Relaxed structures: NiSi

The crystal structure of NiSi was changed from Pmmn to NiAs type, rocksalt or zinc blende. The composition was held, and the atoms and the lattice relaxed within each structure's symmetry.

NiSi (P63/mmc), unstable to distortion according to a learned potential, relaxed in PBEsol (VASP):
{"group": "P6_3/mmc", "cell": {"a": 3.48, "c": 4.747}, "sites": [["Ni", "2a", 0, 0, 0], ["Si", "2c", "1/3", "2/3", 0.25]]}

NiSi (Fm-3m), unstable to distortion according to a learned potential, relaxed in PBEsol (VASP):
{"group": "Fm-3m", "cell": {"a": 4.685}, "sites": [["Ni", "4a", 0, 0, 0], ["Si", "4b", 0, 0, 0.5]]}

NiSi (F-43m), unstable to distortion according to a learned potential, relaxed in PBEsol (VASP):
{"group": "F-43m", "cell": {"a": 5.085}, "sites": [["Ni", "4a", 0, 0, 0], ["Si", "4d", 0.25, 0.25, 0.75]]}
